Computed properties of WTi2Mo2C5 (R3m)

The starting structure is that of Ta4WC5 (R-3m), with Ta replaced by equal parts of Ti and Mo in one ordered arrangement.

The geometry is from r2SCAN (VASP, 520 eV cutoff) under symmetry constraints. Values from PBEsol (VASP) and the machine-learned potential PET-OMat-S follow a separate relaxation.

Computing times, on virtual CPUs of a shared Intel Xeon server
Method | k-points | One run
r2SCAN (VASP) | 11×11×11 | 2.8 min on 8 CPUs
PBEsol (VASP) | 11×11×11 | 2.8 min on 4 CPUs
MS0 (VASP) | 11×11×11 | 5.1 min on 4 CPUs
PET-OMat-S | n/a | under 1 s on 1 CPU
One run is the wall time to compute the 10-atom cell from scratch, at fixed geometry with those k-points, plus any analysis of its bands, orbitals and charges, which differs between methods.

A machine-learned potential finds that this structure, once disturbed, distorts and gains at least 9 meV per atom. The formation energy's elemental references include diamond-cubic C. The density of states is a broadened average over interpolated bands, and can be 20% or more from the value at the Fermi level itself.

The crystal is trigonal (R3m). Its primitive cell in extended XYZ format, in Å:
10
Lattice="1.5326 -2.6546 0 1.5326 2.6546 0 -1.5326 0.8849 12.6473" pbc="T T T"
C 0 1.77 10.118
C 0 0 0.021
C 1.533 -0.885 2.53
C 0 0 7.561
C 1.533 0.885 5.047
Ti 0 0 3.777
Ti 1.533 0.885 1.28
Mo 0 0 11.428
Mo 1.533 0.885 8.858
W 1.533 -0.885 6.293

Property | Method and value
Formation energy (eV/atom) | r2SCAN gives −0.381, PBEsol gives −0.352, PET-OMat-S gives −0.311
Volume per atom (Å³) | r2SCAN gives 10.29, PBEsol gives 10.07, PET-OMat-S gives 10.34
Density of states at E_F (states/eV per atom) | r2SCAN gives 0.46, PBEsol gives 0.47

It has no band gap in r2SCAN.

At 0 K, PET-OMat-S finds it unstable, with imaginary vibration at the zone centre (down to 36i cm⁻¹).